Relaxed structures: AgBiCl4

In a sheet of AgBiCl4, every Ag atom was replaced by Li or K. Each began in the structure of AgBiCl4, and the atoms and the in-plane lattice relaxed within its symmetry.

A sheet of KBiCl4, held on the lattice of AgBiCl4, relaxed in PBEsol (VASP):
6
Lattice="0 -7.037 0 3.9706 0 0 0 0 16.1868" pbc="T T F"
Cl 1.985 -5.589 6.447
Cl 0 -2.509 6.482
Bi 1.985 -3.518 8.093
K 0 0 8.093
Cl 0 -4.528 9.705
Cl 1.985 -1.448 9.74
